Relaxed structures: Y2ScInN4

The amount of O in Y2ScInN4 was varied, by putting it in place of one N atom (next to 3 Sc and 3 Y) in cells of 32 and 8 atoms. In each cell the atoms and the lattice relaxed.

O substituting for N (next to 3 Sc and 3 Y) in Y2ScInN4 (R3m), 6.25% O, relaxed in PBEsol (VASP):
{"group": "R3m", "cell": {"a": 6.686, "c": 32.286}, "sites": [["In", "3a", 0, 0, 0.9978], ["In", "9b", 0.0017, 0.5009, 0.9984], ["N", "3a", 0, 0, 0.1257], ["N", "3a", 0, 0, 0.3721], ["N", "3a", 0, 0, 0.6219], ["N", "9b", 0.0001, 0.5001, 0.3718], ["N", "9b", 0.0019, 0.5009, 0.6222], ["N", "9b", 0.1673, 0.3347, 0.2131], ["N", "9b", 0.1675, 0.3349, 0.4585], ["O", "3a", 0, 0, 0.879], ["Sc", "3a", 0, 0, 0.252], ["Sc", "9b", 0.0088, 0.5044, 0.2528], ["Y", "3a", 0, 0, 0.5023], ["Y", "3a", 0, 0, 0.7482], ["Y", "9b", 0, 0.5, 0.7481], ["Y", "9b", 0.1678, 0.3356, 0.8354]]}

O substituting for N (next to 3 Sc and 3 Y) in Y2ScInN4 (R3m), 25% O, relaxed in PBEsol (VASP):
8
Lattice="1.6646 2.8832 0 1.6646 -2.8832 0 -1.6646 -0.9611 -10.7688" pbc="T T T"
Y 1.665 -0.961 -10.734
O 0 -1.922 -9.242
Sc 0 0 -7.981
N 1.665 -0.961 -6.889
In 0 -1.922 -5.409
N 0 0 -4.18
Y 1.665 -0.961 -2.708
N 1.665 0.961 -1.317
